Relaxed structures: Cs4KAu5

Films of Cs4KAu5 with (110) faces were cut to different thicknesses. Each has the bulk's composition, and bare surfaces. Indices refer to the conventional cell of the ordered crystal (P4/mmm). The in-plane lattice was held at the bulk's, and all atoms relaxed.

Cs4KAu5 (P4/mmm), relaxed in PBEsol (GPAW):
{"group": "P4/mmm", "cell": {"a": 4.154, "c": 20.186}, "sites": [["Au", "1d", 0.5, 0.5, 0.5], ["Au", "2h", 0.5, 0.5, 0.0748], ["Au", "2h", 0.5, 0.5, 0.2929], ["Cs", "2g", 0, 0, 0.1887], ["Cs", "2g", 0, 0, 0.3965], ["K", "1a", 0, 0, 0]]}

Cs4KAu5 (P4/mmm), relaxed in WC (SIESTA):
{"group": "P4/mmm", "cell": {"a": 4.084, "c": 20.199}, "sites": [["Au", "1d", 0.5, 0.5, 0.5], ["Au", "2h", 0.5, 0.5, 0.0792], ["Au", "2h", 0.5, 0.5, 0.2944], ["Cs", "2g", 0, 0, 0.1901], ["Cs", "2g", 0, 0, 0.3971], ["K", "1a", 0, 0, 0]]}

The (110) surface of Cs4KAu5 (P4/mmm), 5.9 Å film, relaxed in r2SCAN (VASP):
20
Lattice="20.7534 0 0 0 5.9899 0 0 0 15.9374" pbc="T T F"
Cs 3.915 2.995 6.447
Cs 8.236 2.995 6.359
Cs 12.518 2.995 6.359
Cs 16.839 2.995 6.447
K 0 2.995 6.476
Au 1.537 0 6.602
Au 19.216 0 6.602
Au 6.105 0 6.688
Au 10.377 0 6.701
Au 14.648 0 6.688
Au 6.105 2.995 9.25
Au 10.377 2.995 9.237
Au 14.648 2.995 9.25
Au 1.537 2.995 9.336
Au 19.216 2.995 9.336
K 0 0 9.461
Cs 3.915 0 9.491
Cs 16.839 0 9.491
Cs 8.236 0 9.578
Cs 12.518 0 9.578

The (110) surface of Cs4KAu5 (P4/mmm), 5.9 Å film, relaxed in PBEsol (GPAW):
20
Lattice="20.1866 0 0 0 5.8747 0 0 0 15.9374" pbc="T T F"
Cs 8.021 2.937 6.319
Cs 12.165 2.937 6.319
K 0 2.937 6.387
Cs 3.821 2.937 6.454
Cs 16.365 2.937 6.454
Au 1.491 0 6.724
Au 18.696 0 6.724
Au 5.979 0 6.82
Au 14.207 0 6.82
Au 10.093 0 6.855
Au 5.979 2.937 9.118
Au 10.093 2.937 9.082
Au 14.207 2.937 9.118
Au 1.491 2.937 9.214
Au 18.696 2.937 9.214
Cs 3.821 0 9.483
Cs 16.365 0 9.483
K 0 0 9.551
Cs 8.021 0 9.619
Cs 12.165 0 9.619

The (110) surface of Cs4KAu5 (P4/mmm), 5.9 Å film, relaxed in WC (SIESTA):
20
Lattice="20.1937 0 0 0 5.7772 0 0 0 15.9374" pbc="T T F"
K 0 2.889 6.196
Cs 8.072 2.889 6.167
Cs 12.122 2.889 6.167
Cs 3.88 2.889 6.385
Cs 16.314 2.889 6.385
Au 1.534 0 6.985
Au 6.116 0 7.023
Au 14.077 0 7.023
Au 18.66 0 6.985
Au 10.097 0 7.053
Au 6.116 2.889 8.915
Au 10.097 2.889 8.885
Au 14.077 2.889 8.915
Au 1.534 2.889 8.953
Au 18.66 2.889 8.953
Cs 3.88 0 9.553
Cs 16.314 0 9.553
K 0 0 9.741
Cs 8.072 0 9.771
Cs 12.122 0 9.771

The (110) surface of Cs4KAu5 (P4/mmm), 8.8 Å film, relaxed in r2SCAN (VASP):
30
Lattice="20.7534 0 0 0 5.9899 0 0 0 18.8748" pbc="T T F"
Cs 3.934 2.995 6.447
Cs 8.235 2.995 6.395
Cs 12.519 2.995 6.395
Cs 16.819 2.995 6.447
Au 1.518 0 6.517
Au 6.094 0 6.511
Au 10.377 0 6.479
Au 14.659 0 6.511
Au 19.235 0 6.517
K 0 2.995 6.549
K 0 0 9.437
Cs 3.908 0 9.437
Cs 8.24 0 9.437
Cs 12.513 0 9.437
Cs 16.845 0 9.437
Au 1.613 2.995 9.437
Au 6.093 2.995 9.437
Au 10.377 2.995 9.437
Au 14.66 2.995 9.437
Au 19.14 2.995 9.437
K 0 2.995 12.326
Au 1.518 0 12.358
Au 6.094 0 12.364
Au 10.377 0 12.396
Au 14.659 0 12.364
Au 19.235 0 12.358
Cs 3.934 2.995 12.428
Cs 16.819 2.995 12.428
Cs 8.235 2.995 12.48
Cs 12.519 2.995 12.48

The (110) surface of Cs4KAu5 (P4/mmm), 8.8 Å film, relaxed in PBEsol (GPAW):
30
Lattice="20.1866 0 0 0 5.8747 0 0 0 18.8748" pbc="T T F"
K 0 2.937 6.529
Cs 3.836 2.937 6.522
Cs 8.013 2.937 6.46
Cs 12.174 2.937 6.46
Cs 16.35 2.937 6.522
Au 1.487 0 6.565
Au 5.934 0 6.609
Au 10.093 0 6.562
Au 14.253 0 6.609
Au 18.7 0 6.565
K 0 0 9.437
Cs 3.8 0 9.437
Cs 8.023 0 9.437
Cs 12.163 0 9.437
Cs 16.387 0 9.437
Au 1.528 2.937 9.437
Au 5.942 2.937 9.437
Au 10.093 2.937 9.437
Au 14.245 2.937 9.437
Au 18.658 2.937 9.437
Au 1.487 0 12.31
Au 5.934 0 12.266
Au 10.093 0 12.313
Au 14.253 0 12.266
Au 18.7 0 12.31
K 0 2.937 12.346
Cs 3.836 2.937 12.353
Cs 8.013 2.937 12.415
Cs 12.174 2.937 12.415
Cs 16.35 2.937 12.353

The (110) surface of Cs4KAu5 (P4/mmm), 8.8 Å film, relaxed in WC (SIESTA):
30
Lattice="20.1937 0 0 0 5.7772 0 0 0 18.8748" pbc="T T F"
K 0 2.889 6.548
Cs 3.85 2.889 6.512
Cs 8.022 2.889 6.462
Cs 12.172 2.889 6.462
Cs 16.343 2.889 6.512
Au 1.549 0 6.631
Au 10.097 0 6.642
Au 18.644 0 6.631
Au 5.953 0 6.686
Au 14.241 0 6.686
K 0 0 9.437
Cs 3.82 0 9.437
Cs 8.034 0 9.437
Cs 12.16 0 9.437
Cs 16.374 0 9.437
Au 1.608 2.889 9.437
Au 5.961 2.889 9.437
Au 10.097 2.889 9.437
Au 14.232 2.889 9.437
Au 18.586 2.889 9.437
Au 1.549 0 12.244
Au 5.953 0 12.189
Au 10.097 0 12.233
Au 14.241 0 12.189
Au 18.644 0 12.244
K 0 2.889 12.327
Cs 3.85 2.889 12.363
Cs 8.022 2.889 12.413
Cs 12.172 2.889 12.413
Cs 16.343 2.889 12.363

The (110) surface of Cs4KAu5 (P4/mmm), 11.7 Å film, relaxed in r2SCAN (VASP):
40
Lattice="20.7534 0 0 0 5.9899 0 0 0 21.8123" pbc="T T F"
Cs 8.228 2.995 6.308
Cs 12.526 2.995 6.308
Cs 3.917 2.995 6.4
Cs 16.837 2.995 6.4
Au 6.091 0 6.53
Au 10.377 0 6.506
Au 14.663 0 6.53
K 0 2.995 6.505
Au 1.516 0 6.557
Au 19.238 0 6.557
Au 6.1 2.995 9.297
Au 10.377 2.995 9.266
Au 14.654 2.995 9.297
Cs 3.927 0 9.44
Cs 8.241 0 9.449
Cs 12.512 0 9.449
Cs 16.826 0 9.44
Au 1.597 2.995 9.372
Au 19.157 2.995 9.372
K 0 0 9.484
K 0 2.995 12.328
Au 1.597 0 12.44
Au 19.157 0 12.44
Cs 3.927 2.995 12.372
Cs 8.241 2.995 12.364
Cs 12.512 2.995 12.364
Cs 16.826 2.995 12.372
Au 6.1 0 12.516
Au 10.377 0 12.546
Au 14.654 0 12.516
K 0 0 15.307
Au 1.516 2.995 15.256
Au 6.091 2.995 15.283
Au 10.377 2.995 15.307
Au 14.663 2.995 15.283
Au 19.238 2.995 15.256
Cs 3.917 0 15.412
Cs 16.837 0 15.412
Cs 8.228 0 15.505
Cs 12.526 0 15.505

The (110) surface of Cs4KAu5 (P4/mmm), 11.7 Å film, relaxed in PBEsol (GPAW):
40
Lattice="20.1866 0 0 0 5.8747 0 0 0 21.8123" pbc="T T F"
K 0 2.937 6.415
Cs 8.006 2.937 6.366
Cs 12.18 2.937 6.366
Cs 3.827 2.937 6.478
Cs 16.36 2.937 6.478
Au 1.484 0 6.701
Au 5.943 0 6.726
Au 10.093 0 6.707
Au 14.244 0 6.726
Au 18.703 0 6.701
Au 10.093 2.937 9.208
Au 1.514 2.937 9.277
Au 5.944 2.937 9.259
Au 14.243 2.937 9.259
Au 18.672 2.937 9.277
Cs 3.814 0 9.514
Cs 8.022 0 9.539
Cs 12.165 0 9.539
Cs 16.372 0 9.514
K 0 0 9.571
K 0 2.937 12.241
Cs 3.814 2.937 12.298
Cs 8.022 2.937 12.273
Cs 12.165 2.937 12.273
Cs 16.372 2.937 12.298
Au 1.514 0 12.535
Au 18.672 0 12.535
Au 5.944 0 12.553
Au 10.093 0 12.604
Au 14.243 0 12.553
Au 1.484 2.937 15.111
Au 5.943 2.937 15.086
Au 10.093 2.937 15.105
Au 14.244 2.937 15.086
Au 18.703 2.937 15.111
Cs 3.827 0 15.334
Cs 16.36 0 15.334
K 0 0 15.398
Cs 8.006 0 15.446
Cs 12.18 0 15.446

The (110) surface of Cs4KAu5 (P4/mmm), 11.7 Å film, relaxed in WC (SIESTA):
40
Lattice="20.1937 0 0 0 5.7772 0 0 0 21.8123" pbc="T T F"
Cs 8.032 2.889 6.236
Cs 12.162 2.889 6.236
K 0 2.889 6.278
Cs 3.86 2.889 6.426
Cs 16.333 2.889 6.426
Au 10.097 0 6.941
Au 1.531 0 7.008
Au 6.021 0 6.98
Au 14.173 0 6.98
Au 18.663 0 7.008
Au 1.582 2.889 9.049
Au 6.047 2.889 9.046
Au 10.097 2.889 8.978
Au 14.147 2.889 9.046
Au 18.612 2.889 9.049
Cs 3.87 0 9.632
Cs 16.324 0 9.632
Cs 8.066 0 9.673
Cs 12.127 0 9.673
K 0 0 9.789
K 0 2.889 12.024
Cs 8.066 2.889 12.139
Cs 12.127 2.889 12.139
Cs 3.87 2.889 12.181
Cs 16.324 2.889 12.181
Au 1.582 0 12.763
Au 6.047 0 12.766
Au 10.097 0 12.834
Au 14.147 0 12.766
Au 18.612 0 12.763
Au 1.531 2.889 14.804
Au 6.021 2.889 14.832
Au 14.173 2.889 14.832
Au 18.663 2.889 14.804
Au 10.097 2.889 14.872
Cs 3.86 0 15.386
Cs 16.333 0 15.386
K 0 0 15.535
Cs 8.032 0 15.576
Cs 12.162 0 15.576
